Computed properties of Ag2Cu3Al3 (P-6m2)

This crystal was derived from Ir2Cu3Al3 (P-6m2; itself made from IrAl3 by substitution) by replacing Ir by Ag.

Structure relaxed by PBE in the program VASP. Relaxed separately: the machine-learned potential SevenNet-l3i5.

Computing times, on virtual CPUs of a shared server
Method | k-points | One run
PBE (VASP) | 11×11×5 | 2.6 min on 1 CPU
SevenNet-l3i5 | n/a | under 1 s on 1 CPU
One run is the wall time to compute the 8-atom cell from scratch, at fixed geometry with those k-points, plus any analysis of its bands, orbitals and charges, which differs between methods.

A machine-learned potential finds that this structure, once disturbed, distorts and gains at least 99 meV per atom. The density of states is a broadened average over interpolated bands, and can be 20% or more from the value at the Fermi level itself.

The crystal is hexagonal, P-6m2 (No. 187), with a = 4.313 Å, c = 7.841 Å. Its sites are Al 1d (1/3, 2/3, 1/2), 2g (0, 0, 0.171); Cu 1c (1/3, 2/3, 0), 2i (2/3, 1/3, 0.337); Ag 1e (2/3, 1/3, 0), 1b (0, 0, 1/2).

Method | Formation energy (eV/atom) | Volume per atom (Å³) | Density of states at E_F (states/eV per atom)
PBE | 0.028 | 15.79 | 0.26
SevenNet-l3i5 | 0.038 | 15.84 | n/a

It has no band gap in PBE.

At 0 K, SevenNet-l3i5 finds it unstable, with imaginary vibration at the zone centre (down to 110i cm⁻¹). In PBE it is unstable against its elements.